Crystal record: CrWMo2O12 (P4)

CrWMo2O12 was built from WMoO6 (P4cc; itself made from WO3 by substitution) by replacing 50% of the W by Cr in an ordered pattern.

PBEsol: plane-wave DFT (VASP), gave the structure
B3LYP: hybrid DFT (VASP), at the PBEsol geometry
MACE-MPA-0: machine-learned potential, relaxed for itself

Computing times, on virtual CPUs of a shared server
Method | k-points | One run
PBEsol (VASP) | 5×5×3 | 3.7 min on 1 CPU
r2SCAN (VASP) | 5×5×3 | 3.4 min on 6 CPUs
B3LYP (VASP) | 3×3×2 | 35 min on 6 CPUs
MACE-MPA-0 | n/a | under 1 s on 1 CPU
One run is the wall time to compute the 16-atom cell from scratch, at fixed geometry with those k-points, plus any analysis of its bands, orbitals and charges, which differs between methods.

A machine-learned potential finds that this structure, once disturbed, distorts and gains at least 30 meV per atom. The B3LYP k-mesh misses a band edge, which was reached by a step of 0.51 eV along the PBEsol bands. The properties listed below are for a state with no moment on Cr. Spin-orbit coupling is left out of the properties listed below, though the crystal holds W. A review of the runs doubts the band gap from B3LYP (VASP), as the step to a band edge, which was taken from another method's bands, may not hold here.

The crystal is tetragonal (P4). Its primitive cell in extended XYZ format, in Å:
16
Lattice="5.0889 0 0 0 -5.0889 0 0 0 -8.1301" pbc="T T T"
O 1.59 -0.958 -2.009
O 4.017 -3.689 -6.122
O 1.399 -4.017 -6.122
O 1.071 -1.399 -6.122
O 4.131 -1.59 -2.009
O 3.499 -4.131 -2.009
O 0.958 -3.499 -2.009
O 3.689 -1.071 -6.122
O 0 0 -8.056
O 2.544 -2.544 -4.069
O 0 0 -4.113
O 2.544 -2.544 -8.092
Mo 2.544 -2.544 -5.789
Mo 2.544 -2.544 -1.671
Cr 0 0 -6.463
W 0 0 -2.392

Cr has 5 O at 1.59 to 1.80 Å; W has 5 O at 1.72 to 1.90 Å.

Property | Method and value
Band gap (eV) | PBEsol gives 0.04, B3LYP gives 0.18
Formation energy (eV/atom) | PBEsol gives −1.911
Volume per atom (Å³) | PBEsol gives 13.16, MACE-MPA-0 gives 14.06

The PBEsol gap is so narrow that the bands may be crossed or inverted.

At 0 K, MACE-MPA-0 finds it unstable, with imaginary vibration at the zone centre (down to 275i cm⁻¹).